Relaxed structures: MgCd3

In MgCd3, one Cd atom in 18 was replaced by In, Hg or Pb. All runs used one cell of 24 atoms, in which the atoms and the lattice relaxed.

In substituting for Cd in MgCd3 (P63/mmc), 1 in 18, relaxed in PBE (VASP):
24
Lattice="6.2768 0.0011 5.1801 -3.1437 5.4451 5.1875 -3.1393 -5.4353 5.1801" pbc="T T T"
Cd -1.578 -0.91 3.885
Cd 1.575 -0.913 3.878
Cd -0.011 1.802 3.883
Cd 0.007 -1.82 6.444
Cd -1.554 -4.519 6.476
Mg -3.15 -1.809 6.463
Mg 3.137 -1.81 6.476
Cd -1.579 0.926 6.451
Cd 1.562 0.917 6.48
Cd 4.699 0.91 6.472
Cd -3.146 3.626 6.486
Mg -0.01 3.625 6.496
Mg -0.001 -3.627 9.075
Cd 3.133 -3.612 9.073
Cd -4.729 -0.899 9.076
In -1.57 -0.898 9.069
Cd 1.595 -0.899 9.067
Mg -3.15 1.825 9.064
Cd 0.012 1.844 9.072
Mg 3.136 1.819 9.069
Cd 1.555 4.537 9.074
Cd 0.004 -1.818 11.688
Cd -1.58 0.929 11.695
Cd 1.568 0.907 11.659

Hg substituting for Cd in MgCd3 (P63/mmc), 1 in 18, relaxed in PBE (VASP):
24
Lattice="6.2996 0.0048 5.1239 -3.1347 5.4295 5.111 -3.154 -5.4532 5.1239" pbc="T T T"
Cd 1.593 -0.924 3.827
Cd -0.021 1.777 3.822
Cd -1.58 -0.942 3.854
Cd -1.562 -4.536 6.404
Mg -3.124 -1.81 6.439
Cd 0.025 -1.829 6.378
Mg 3.159 -1.81 6.404
Cd -1.562 0.918 6.381
Cd 1.588 0.907 6.397
Cd 4.718 0.912 6.388
Cd -3.138 3.603 6.407
Mg 0.037 3.63 6.356
Cd 0.018 1.814 8.95
Cd 1.561 4.534 8.941
Mg -0.035 -3.597 8.965
Cd 3.144 -3.61 8.981
Cd -4.759 -0.934 8.972
Hg -1.615 -0.947 8.959
Cd 1.593 -0.913 8.969
Mg -3.12 1.746 8.953
Mg 3.15 1.804 8.959
Cd 0.027 -1.834 11.537
Cd -1.559 0.915 11.541
Cd 1.593 0.9 11.522

Pb substituting for Cd in MgCd3 (P63/mmc), 1 in 18, relaxed in PBE (VASP):
24
Lattice="6.2664 0.0222 5.1983 -3.1883 5.5222 5.2851 -3.1524 -5.4158 5.1983" pbc="T T T"
Cd -1.59 -0.902 3.888
Cd 1.563 -0.895 3.888
Cd -0.062 1.79 3.916
Cd 0.01 -1.783 6.436
Cd -1.551 -4.477 6.505
Mg -3.182 -1.77 6.488
Mg 3.125 -1.777 6.505
Cd 4.678 0.944 6.517
Cd -1.616 1.01 6.474
Cd 1.515 0.985 6.547
Cd -3.197 3.707 6.58
Mg -0.058 3.696 6.609
Mg -0.022 -3.599 9.138
Cd 3.108 -3.571 9.123
Pb -1.614 -0.832 9.148
Cd 1.606 -0.839 9.11
Mg 3.087 1.882 9.148
Cd -4.834 -0.82 9.181
Mg -3.214 1.93 9.158
Cd -0.01 1.961 9.185
Cd 1.49 4.64 9.209
Cd 1.524 0.969 11.748
Cd -0.02 -1.754 11.821
Cd -1.626 1.05 11.859
